Crystal record: Ho3Fe6Al2 (Im-3m)

The starting structure is that of Tb3Ni6Ga2 (Im-3m), with Tb replaced by Ho, Ni replaced by Fe, and Ga replaced by Al.

VASP relaxed the atoms and the lattice in PBE, with PBE PAW potentials (Al, Fe_pv, Ho_3), a 520 eV cutoff, Gaussian smearing of 0.1 eV and 4×4×4 k-points along the computed cell's own vectors. The spins are collinear and spin–orbit coupling is left out, so no moment has an orbital part. An atom's moment is the part within a sphere round it, so the atoms' moments needn't add up to the cell's. In a test, such moments on V to Ni lay typically 0.2 to 0.4 μB from measured ordered moments. In a test, a search of spin orders like the one below ended with antiparallel spins for three in four known antiferromagnets, and with parallel ones for seven in eight ferromagnets.

Computing times, on virtual CPUs of a shared Intel Xeon server
Method | k-points | Work | Runs | Total CPU time
PBE (VASP) | 4×4×4 | 1 cell of 22 atoms, relaxed | 4 | 12 h
A total includes any relaxation, mostly from another method's geometry, and further runs for band edges, spin states, other properties or references, whose cells and meshes can differ.

The 4f electrons of Ho are frozen in the core, as in Ho³⁺, so no computed moment includes theirs. By Hund's rules the free ion has 10 μB, from spin and orbit together, and a crystal's field can lower that. The PBE formation energy is against the pure elements, each relaxed by the same method, and has no fitted corrections. In a test on known compounds, such values lay typically 0.05 eV per atom from measured enthalpies, and over 0.18 in one case of ten. It doesn't show whether the crystal is stable against other compounds.

The crystal is cubic, Im-3m (No. 229), with a = 8.972 Å. These and the sites are of the conventional cell, and the computed one has 22 atoms.

Element | Site | Position | Spin moment in PBE, without the 4f electrons of Ho (μB)
Al | 8c | 1/4, 1/4, 1/4 | −0.07
Fe | 24h | 0, 0.3376, 0.3376 | 1.94
Ho | 12e | 0, 0, 0.2855 | −0.30

Net spin moment of the 22-atom cell, without the 4f electrons of Ho: PBE gives 20.36 μB
Formation energy: PBE gives −0.199 eV/atom
Volume: PBE gives 16.41 Å³ per atom

In PBE the state given has parallel spins, and no gap or one of under 0.1 eV. Its spins started with sizes of 3 μB on Fe. The crystal was first relaxed from a start with parallel spins, and two other patterns of signs were then tried at that geometry. The first state is the one given. The nearest other had antiparallel spins that cancel, and lay 139 meV per atom of Fe above it. An order that wasn't tried may lie lower. The relaxation kept the symmetry of the atoms and their starting spins. Any distortions of under 0.02 Å were then averaged out.